Orthorhombic LiAuB2C2 from first principles

LiAuB2C2 was modelled from LiAgB2C2 (Imm2; itself made from LiBC by substitution) by replacing Ag by Au.

Method
We optimised the atoms and lattice with plane-wave PBEsol in VASP, keeping the symmetry. For comparison we relaxed it with the machine-learned potential PET-OMAD-S.

Computing times, on virtual CPUs of a shared server
Method | k-points | One run
PBEsol (VASP) | 10×10×10 | 4.2 min on 2 CPUs
SCAN (VASP) | 10×10×10 | 6.8 min on 4 CPUs
PET-OMAD-S | n/a | under 1 s on 1 CPU
One run is the wall time to compute the 12-atom cell from scratch, at fixed geometry with those k-points, plus any analysis of its bands, orbitals and charges, which differs between methods.

A machine-learned potential finds that this structure, once disturbed, distorts and gains at least 76 meV per atom. The density of states is a broadened average over interpolated bands, and can be 20% or more from the value at the Fermi level itself. The formation energy's elemental references include diamond-cubic C.

Structure
The crystal is orthorhombic (Imm2). Its primitive cell in extended XYZ format, in Å:
12
Lattice="-2.7322 0 0 0 0 -4.8151 1.3661 -8.6457 -2.4076" pbc="T T T"
Li -1.366 -6.665 -2.31
Li 0 -1.981 -4.717
B -1.366 0 -3.513
B 0 -4.35 -3.797
B 0 0 -1.084
B -1.366 -4.295 -1.389
C -1.366 -4.313 -4.605
C 0 0 -2.683
C 0 -4.333 -2.197
C -1.366 0 -0.286
Au 0 -6.458 -4.767
Au -1.366 -2.188 -2.359

Properties
Formation energy (eV/atom): PBEsol gives 0.094, PET-OMAD-S gives 0.091
Volume per atom (Å³): PBEsol gives 9.48, PET-OMAD-S gives 9.61
Density of states within 0.4 eV of E_F (states/eV per atom): PBEsol gives 0.14

It has no band gap in PBEsol.

Stability
At 0 K, PET-OMAD-S finds it unstable, with imaginary vibration at the zone centre (down to 131i cm⁻¹). In PBEsol it is unstable against its elements.